Relaxed structures: Ti4CrC5

Biaxial strain was applied to Ti4CrC5 in the (0001) plane. Positive strain is tensile. Indices refer to the conventional cell of the ordered crystal (R-3m). On the cubic axes of the simpler crystal in which Ti and Cr aren't told apart, (0001) is of the type {111}. The atoms and the rest of the lattice relaxed, so that the only stress is the imposed one.

Ti4CrC5 (R-3m), spin-polarized, relaxed in PBE (VASP):
{"group": "R-3m", "cell": {"a": 3.023, "c": 37.074}, "sites": [["C", "3b", 0, 0, 0.5], ["C", "6c", 0, 0, 0.0984], ["C", "6c", 0, 0, 0.3031], ["Cr", "3a", 0, 0, 0], ["Ti", "6c", 0, 0, 0.2006], ["Ti", "6c", 0, 0, 0.3979]]}

Ti4CrC5 (R-3m), -0.5% biaxial strain in the (0001) plane, spin-polarized, relaxed in PBE (VASP):
{"group": "R-3m", "cell": {"a": 3.008, "c": 37.183}, "sites": [["C", "3b", 0, 0, 0.5], ["C", "6c", 0, 0, 0.0984], ["C", "6c", 0, 0, 0.303], ["Cr", "3a", 0, 0, 0], ["Ti", "6c", 0, 0, 0.2006], ["Ti", "6c", 0, 0, 0.398]]}

Ti4CrC5 (R-3m), -1% biaxial strain in the (0001) plane, spin-polarized, relaxed in PBE (VASP):
{"group": "R-3m", "cell": {"a": 2.993, "c": 37.292}, "sites": [["C", "3b", 0, 0, 0.5], ["C", "6c", 0, 0, 0.0984], ["C", "6c", 0, 0, 0.303], ["Cr", "3a", 0, 0, 0], ["Ti", "6c", 0, 0, 0.2006], ["Ti", "6c", 0, 0, 0.398]]}

Ti4CrC5 (R-3m), -1.5% biaxial strain in the (0001) plane, spin-polarized, relaxed in PBE (VASP):
{"group": "R-3m", "cell": {"a": 2.978, "c": 37.4}, "sites": [["C", "3b", 0, 0, 0.5], ["C", "6c", 0, 0, 0.0984], ["C", "6c", 0, 0, 0.303], ["Cr", "3a", 0, 0, 0], ["Ti", "6c", 0, 0, 0.2006], ["Ti", "6c", 0, 0, 0.398]]}

Ti4CrC5 (R-3m), -1.5% biaxial strain in the (0001) plane, other dimensions held, spin-polarized, relaxed in PBE (VASP):
{"group": "R-3m", "cell": {"a": 2.978, "c": 37.076}, "sites": [["C", "3b", 0, 0, 0.5], ["C", "6c", 0, 0, 0.0984], ["C", "6c", 0, 0, 0.303], ["Cr", "3a", 0, 0, 0], ["Ti", "6c", 0, 0, 0.2006], ["Ti", "6c", 0, 0, 0.398]]}
